Relaxed structures: Zr3Fe2Rh

Films of Zr3Fe2Rh were cut with (110) or (101) faces. Each has the bulk's composition, and bare surfaces. Indices refer to the conventional cell of the ordered crystal (P4/mmm). On the cubic axes of the simpler crystal in which Fe and Rh aren't told apart, (110) is of the type {110} and (101) is of the type {310}. The in-plane lattice was held at the bulk's, and all atoms relaxed.

The (110) surface of Zr3Fe2Rh (P4/mmm), 9.0 Å film, spin-polarized, relaxed in r2SCAN:
24
Lattice="9.7371 0 0 0 4.5526 0 0 0 19.7317" pbc="T T F"
Zr 0 2.276 6.42
Zr 3.229 2.276 6.359
Zr 6.509 2.276 6.359
Fe 1.599 0 6.624
Rh 4.869 0 6.624
Fe 8.138 0 6.624
Fe 1.667 2.276 8.615
Fe 8.07 2.276 8.615
Zr 3.214 0 8.722
Zr 6.523 0 8.722
Rh 4.869 2.276 8.686
Zr 0 0 8.757
Rh 4.869 0 11.046
Zr 0 2.276 10.975
Zr 3.214 2.276 11.01
Zr 6.523 2.276 11.01
Fe 1.667 0 11.116
Fe 8.07 0 11.116
Fe 1.599 2.276 13.108
Rh 4.869 2.276 13.108
Fe 8.138 2.276 13.108
Zr 0 0 13.311
Zr 3.229 0 13.373
Zr 6.509 0 13.373

The (110) surface of Zr3Fe2Rh (P4/mmm), 9.0 Å film, spin-polarized, relaxed in PBEsol:
24
Lattice="9.5339 0 0 0 4.4878 0 0 0 19.7317" pbc="T T F"
Zr 3.091 2.244 6.439
Zr 6.443 2.244 6.439
Zr 0 2.244 6.533
Rh 4.767 0 6.644
Fe 1.588 0 6.791
Fe 7.946 0 6.791
Zr 3.1 0 8.725
Zr 6.434 0 8.725
Fe 1.604 2.244 8.685
Rh 4.767 2.244 8.701
Fe 7.93 2.244 8.685
Zr 0 0 8.761
Fe 1.604 0 11.047
Rh 4.767 0 11.031
Fe 7.93 0 11.047
Zr 0 2.244 10.97
Zr 3.1 2.244 11.007
Zr 6.434 2.244 11.007
Fe 1.588 2.244 12.941
Fe 7.946 2.244 12.941
Rh 4.767 2.244 13.088
Zr 0 0 13.199
Zr 3.091 0 13.292
Zr 6.443 0 13.292

The (101) surface of Zr3Fe2Rh (P4/mmm), 12.0 Å film, spin-polarized, relaxed in r2SCAN:
24
Lattice="10.2555 0 0 0 3.2192 0 0 0 24.039" pbc="T T F"
Zr 6.078 0 6.538
Fe 1.207 1.61 6.482
Zr 9.269 0 7.443
Rh 4.246 1.61 7.541
Fe 7.169 1.61 8.328
Zr 2.096 0 8.386
Fe 0.007 1.61 9.388
Zr 5.213 0 9.55
Zr 8.203 0 10.478
Rh 3.069 1.61 10.526
Zr 0.962 0 11.45
Fe 6.148 1.61 11.551
Fe 9.249 1.61 12.488
Zr 4.179 0 12.589
Rh 2.072 1.61 13.513
Zr 7.194 0 13.561
Zr 10.184 0 14.489
Fe 5.134 1.61 14.651
Zr 3.046 0 15.653
Fe 8.228 1.61 15.711
Rh 0.896 1.61 16.498
Zr 6.127 0 16.596
Zr 9.319 0 17.501
Fe 3.935 1.61 17.557

The (101) surface of Zr3Fe2Rh (P4/mmm), 12.0 Å film, spin-polarized, relaxed in PBEsol:
24
Lattice="10.0482 0 0 0 3.1734 0 0 0 24.039" pbc="T T F"
Zr 6.024 0 6.642
Fe 0.875 1.587 6.933
Zr 9.08 0 7.488
Rh 4.186 1.587 7.606
Zr 2.007 0 8.395
Fe 7.008 1.587 8.451
Fe 10.025 1.587 9.54
Zr 5.118 0 9.595
Zr 8.061 0 10.506
Rh 3.032 1.587 10.531
Zr 0.945 0 11.438
Fe 6.044 1.587 11.574
Fe 9.042 1.587 12.465
Zr 4.092 0 12.601
Zr 7.024 0 13.533
Rh 2.005 1.587 13.508
Zr 9.967 0 14.444
Fe 5.06 1.587 14.499
Zr 3.03 0 15.644
Fe 8.077 1.587 15.588
Rh 0.852 1.587 16.433
Zr 6.005 0 16.551
Fe 4.162 1.587 17.106
Zr 9.061 0 17.397
